Relaxed structures: MnFe4

Films of MnFe4 with (010) faces were cut to different thicknesses. Each has the bulk's composition, and bare surfaces. Indices refer to the conventional cell of the ordered crystal (Fmmm). On the cubic axes of the simpler crystal in which Mn and Fe aren't told apart, (010) is of the type {110}. The in-plane lattice was held at the bulk's, and all atoms relaxed.

MnFe4 (Fmmm), spin-polarized, relaxed in PBEsol:
{"group": "Fmmm", "cell": {"a": 2.772, "b": 3.924, "c": 19.81}, "sites": [["Fe", "8i", 0, 0, 0.1997], ["Fe", "8i", 0, 0, 0.4006], ["Mn", "4a", 0, 0, 0]]}

The (010) surface of MnFe4 (Fmmm), 3.9 Å film, spin-polarized, relaxed in PBEsol (doubtful):
10
Lattice="10.0014 0 0 -0.3843 2.7456 0 0 0 14.9623" pbc="T T F"
Fe 1.973 0.276 6.488
Fe 5.893 0.825 6.519
Fe 3.724 1.921 6.519
Fe 7.644 2.469 6.488
Mn -0.192 1.373 6.653
Mn 0 0 8.31
Fe 3.916 0.548 8.443
Fe 5.701 2.198 8.443
Fe 7.836 1.097 8.475
Fe 1.781 1.649 8.475

The (010) surface of MnFe4 (Fmmm), 5.9 Å film, spin-polarized, relaxed in PBEsol (doubtful):
15
Lattice="10.0014 0 0 -0.3843 2.7456 0 0 0 16.9246" pbc="T T F"
Fe 1.961 0.275 6.503
Fe 5.897 0.825 6.477
Fe 3.72 1.92 6.477
Fe 7.656 2.471 6.503
Mn -0.192 1.373 6.553
Mn 0 0 8.462
Fe 3.932 0.55 8.462
Fe 7.833 1.096 8.462
Fe 1.784 1.649 8.462
Fe 5.685 2.195 8.462
Fe 1.961 0.275 10.421
Fe 5.897 0.825 10.448
Mn -0.192 1.373 10.371
Fe 3.72 1.92 10.448
Fe 7.656 2.471 10.421

The (010) surface of MnFe4 (Fmmm), 7.8 Å film, spin-polarized, relaxed in PBEsol (doubtful):
20
Lattice="10.0014 0 0 -0.3843 2.7456 0 0 0 18.8869" pbc="T T F"
Fe 1.984 0.278 6.459
Fe 5.89 0.824 6.485
Fe 3.727 1.921 6.485
Fe 7.633 2.468 6.459
Mn -0.192 1.373 6.659
Mn 0 0 8.438
Fe 3.917 0.548 8.449
Fe 7.844 1.098 8.449
Fe 1.773 1.648 8.449
Fe 5.7 2.197 8.449
Fe 1.965 0.275 10.438
Fe 5.892 0.825 10.438
Mn -0.192 1.373 10.449
Fe 3.725 1.921 10.438
Fe 7.652 2.471 10.438
Mn 0 0 12.228
Fe 3.919 0.548 12.402
Fe 7.826 1.095 12.428
Fe 1.792 1.65 12.428
Fe 5.698 2.197 12.402
